Crystal record: Cd2HgZnS4 (Cm)

This crystal was built from Cd2HgZnTe4 (Cm; itself made from CdTe by substitution) by replacing Te by S.

Method
The DFT code relaxed the cell in PBEsol, with the DFT code's soft PAW datasets, plane waves to 420 eV, Gaussian smearing of 0.02 eV. A copy was also relaxed with the machine-learned potential PET-OMat-S.

Computing times, on virtual CPUs of a shared Intel Xeon (Granite Rapids) server
Method | k-points | One run
PBEsol | 7×4×7 | 3.1 min on 4 CPUs
PET-OMat-S | n/a | under 1 s on 1 CPU
One run is the wall time to compute the 16-atom cell from scratch, at fixed geometry with those k-points, plus any analysis of its bands, orbitals and charges, which differs between methods.

A machine-learned potential finds that this structure, once disturbed, distorts and gains at least 76 meV per atom. Spin-orbit coupling is left out of the properties listed below, though the crystal holds Hg. The formation energy's elemental references include the S8 molecule.

Structure
The crystal is monoclinic (Cm). Its primitive cell in fractional coordinates:
a, b, c = 3.814, 7.126, 13.02 Å; α, β, γ = 90.21°, 98.42°, 90°
Zn 0.1083 0.2466 0.2166
Zn 0.2324 0.5524 0.4648
Cd 0.5031 0.4974 0.0062
Cd 0.7364 0.0643 0.4728
Cd 0.3698 0.2529 0.7395
Cd 0.8642 0.7315 0.7283
S 0.074 0.5508 0.148
S 0.5721 0.097 0.1442
S 0.1982 0.2496 0.3965
S 0.8327 0.0613 0.6654
S 0.4471 0.7905 0.8942
S 0.707 0.7202 0.4141
S 0.3222 0.5574 0.6444
S 0.9465 0.336 0.893
Hg 0.9737 0.0084 0.9473
Hg 0.6123 0.7834 0.2247

Stability
At 0 K, PET-OMat-S finds it unstable, with imaginary vibration at the zone centre (down to 96i cm⁻¹).

Properties
Method | Band gap (eV) | Formation energy (eV/atom) | Volume per atom (Å³) | Harmonic-mean electron mass (m_e)
PBEsol | 0.34 | −0.497 | 21.88 | 0.097
PET-OMat-S | n/a | −0.467 | 23.45 | n/a

In PBEsol the gap is direct; the valence edge is mainly S p.